Relaxed structures: Ti2VIr2CoAl2

The Co and Ir atoms of Ti2VIr2CoAl2 were arranged in different patterns on the sites that they share. All patterns used one cell of 16 atoms with 6 of these sites, and the atoms and the lattice relaxed.

Ti2VIr2CoAl2 (P-4m2), P-4m2 order with 100% unlike pairs, spin-polarized, relaxed in r2SCAN (VASP):
{"group": "P-4m2", "cell": {"a": 4.294, "c": 6.09}, "sites": [["Al", "2g", 0, 0.5, 0.7406], ["Co", "1c", 0.5, 0.5, 0.5], ["Ir", "1b", 0.5, 0.5, 0], ["Ir", "1d", 0, 0, 0.5], ["Ti", "2g", 0, 0.5, 0.2543], ["V", "1a", 0, 0, 0]]}

Ti2VIr2CoAl2 (P-4m2), P-4m2 order with 100% unlike pairs, spin-polarized, relaxed in PBEsol (Quantum ESPRESSO):
{"group": "P-4m2", "cell": {"a": 4.244, "c": 6.067}, "sites": [["Al", "2g", 0, 0.5, 0.7419], ["Co", "1c", 0.5, 0.5, 0.5], ["Ir", "1b", 0.5, 0.5, 0], ["Ir", "1d", 0, 0, 0.5], ["Ti", "2g", 0, 0.5, 0.2535], ["V", "1a", 0, 0, 0]]}

Ti2VIr2CoAl2 (I222), spin-polarized, relaxed in PBEsol (Quantum ESPRESSO):
{"group": "I222", "cell": {"a": 5.981, "b": 6.034, "c": 12.065}, "sites": [["Al", "8k", 0.2497, 0.2583, 0.1208], ["Co", "2c", 0, 0, 0.5], ["Co", "2d", 0, 0.5, 0], ["Ir", "2a", 0, 0, 0], ["Ir", "2b", 0, 0.5, 0.5], ["Ir", "4j", 0, 0.5, 0.2521], ["Ti", "8k", 0.2498, 0.2601, 0.8773], ["V", "4i", 0, 0, 0.2479]]}

Ti2VIr2CoAl2 (I-4), spin-polarized, relaxed in PBEsol (Quantum ESPRESSO):
{"group": "I-4", "cell": {"a": 5.976, "c": 12.169}, "sites": [["Al", "8g", 0.2423, 0.7496, 0.6241], ["Co", "2b", 0, 0, 0.5], ["Co", "2d", 0, 0.5, 0.75], ["Ir", "2a", 0, 0, 0], ["Ir", "2c", 0, 0.5, 0.25], ["Ir", "4f", 0, 0.5, 0.0031], ["Ti", "8g", 0.2402, 0.2509, 0.6269], ["V", "4e", 0, 0, 0.2484]]}

Ti2VIr2CoAl2 (P-4m2), P-4m2 order with 33% unlike pairs, spin-polarized, relaxed in r2SCAN (VASP):
{"group": "P-4m2", "cell": {"a": 4.226, "c": 6.217}, "sites": [["Al", "2g", 0, 0.5, 0.7513], ["Co", "1b", 0.5, 0.5, 0], ["Ir", "1c", 0.5, 0.5, 0.5], ["Ir", "1d", 0, 0, 0.5], ["Ti", "2g", 0, 0.5, 0.241], ["V", "1a", 0, 0, 0]]}

Ti2VIr2CoAl2 (P-4m2), P-4m2 order with 33% unlike pairs, spin-polarized, relaxed in PBEsol (Quantum ESPRESSO):
{"group": "P-4m2", "cell": {"a": 4.192, "c": 6.161}, "sites": [["Al", "2g", 0, 0.5, 0.7536], ["Co", "1b", 0.5, 0.5, 0], ["Ir", "1c", 0.5, 0.5, 0.5], ["Ir", "1d", 0, 0, 0.5], ["Ti", "2g", 0, 0.5, 0.2386], ["V", "1a", 0, 0, 0]]}
